Tetragonal CoRuAu2 from first principles

CoRuAu2 was derived from RhPt (I41/amd) by replacing Pt by Au, then replacing 50% of the Rh by Ru in an ordered pattern, then replacing Rh by Co.

r2SCAN: meta-GGA DFT (our DFT code), gave the structure
HSE06: hybrid DFT (our DFT code), relaxed for itself
PBEsol: plane-wave DFT (our DFT code), relaxed for itself

Computing times, on virtual CPUs of a shared AMD EPYC server
Method | k-points | One run
r2SCAN (our DFT code) | 10×10×10 | 1.7 min on 1 CPU
PBEsol (our DFT code) | 10×10×10 | 58 s on 1 CPU
r2SCAN+SOC (VASP) | 10×10×10 | not given
r2SCAN (our DFT code, second run) | 10×10×10 | 53 s on 1 CPU
OFR2 (VASP) | 10×10×10 | not given
HSE06 (our DFT code) | 8×8×8 | 54 s on 6 CPUs
HSE12s (our DFT code) | 8×8×8 | 72 s on 6 CPUs
PBEsol+DMFT (w2dynamics) | 14×14×14 | not given
One run is the wall time to compute the 4-atom cell from scratch, at fixed geometry with those k-points, plus any analysis of its bands, orbitals and charges, which differs between methods. DMFT's k-points and times are for primitive cells, which can have fewer atoms, and one run covers its bands and all the iterations of its loop.

r2SCAN tends to overstate a metal's moments. HSE06 tends to make a metal's bands too wide and its moments too large, so a GGA is often nearer to measurement. Bulk CoRuAu2 was computed with parallel spins. At its relaxed geometry under PBEsol, one antiparallel start ends about 60 meV per magnetic atom higher, and no other order was tried. That test may not hold for r2SCAN, which finds much larger moments.

data_CoRuAu2
_symmetry_space_group_name_H-M 'I-4m2'
_symmetry_Int_Tables_number 119
_cell_length_a 4.023
_cell_length_b 4.023
_cell_length_c 7.571
_cell_angle_alpha 90
_cell_angle_beta 90
_cell_angle_gamma 90
loop_
_atom_site_label
_atom_site_fract_x
_atom_site_fract_y
_atom_site_fract_z
Ru1 0.5 0 0.25
Co1 0 0 0.5
Au1 0 0 0
Au2 0 0.5 0.25

Formation energy (eV/atom): r2SCAN gives 0.298, HSE06 gives 0.143, PBEsol gives 0.385
Spin moment per atom (μB): r2SCAN gives 1.05, HSE06 gives 1.14, PBEsol gives 0.80
Volume per atom (Å³): r2SCAN gives 15.32, HSE06 gives 15.58, PBEsol gives 14.64
Bulk modulus (GPa): HSE06 gives 165, PBEsol gives 205

It has no band gap in r2SCAN, and the states at the Fermi level are mainly Ru d and Co d. It has none in HSE06 or HSE12s either. Dynamical mean-field theory (PBEsol+DMFT in w2dynamics; U = 7.3 eV and J = 0.88 eV on Co d; U = 4.7 eV and J = 0.62 eV on Ru d) describes the paramagnet at 600 K. Such results depend on U and J. The paramagnet is a metal whose quasiparticles are damped, so its mass enhancement is rough. It has a mass enhancement of 5.5 and unscreened d moments of up to 1.7 μB.

At 0 K, r2SCAN finds no imaginary vibration at the zone centre, though the machine-learned potential SevenNet-0 finds it unstable, with imaginary vibration at the zone centre (down to 68i cm⁻¹). In r2SCAN it is unstable against its elements.